Relaxed structures: Ba2MgWO6

In Ba2MgWO6, every W atom was replaced by Te or Re. Each began in the structure of Ba2MgWO6, and the atoms and the lattice relaxed within its symmetry.

Ba2MgWO6 (Fm-3m), relaxed in rSCAN (GPAW):
{"group": "Fm-3m", "cell": {"a": 8.12}, "sites": [["Ba", "8c", 0.25, 0.25, 0.25], ["Mg", "4b", 0, 0, 0.5], ["O", "24e", 0, 0, 0.2379], ["W", "4a", 0, 0, 0]]}

Ba2MgTeO6 (Fm-3m), relaxed in rSCAN (GPAW):
{"group": "Fm-3m", "cell": {"a": 8.129}, "sites": [["Ba", "8c", 0.25, 0.25, 0.25], ["Mg", "4b", 0, 0, 0.5], ["O", "24e", 0, 0, 0.2371], ["Te", "4a", 0, 0, 0]]}

Ba2MgReO6 (Fm-3m), spin-polarized, relaxed in PBEsol (VASP):
{"group": "Fm-3m", "cell": {"a": 8.043}, "sites": [["Ba", "8c", 0.25, 0.25, 0.25], ["Mg", "4b", 0, 0, 0.5], ["O", "24e", 0, 0, 0.2404], ["Re", "4a", 0, 0, 0]]}
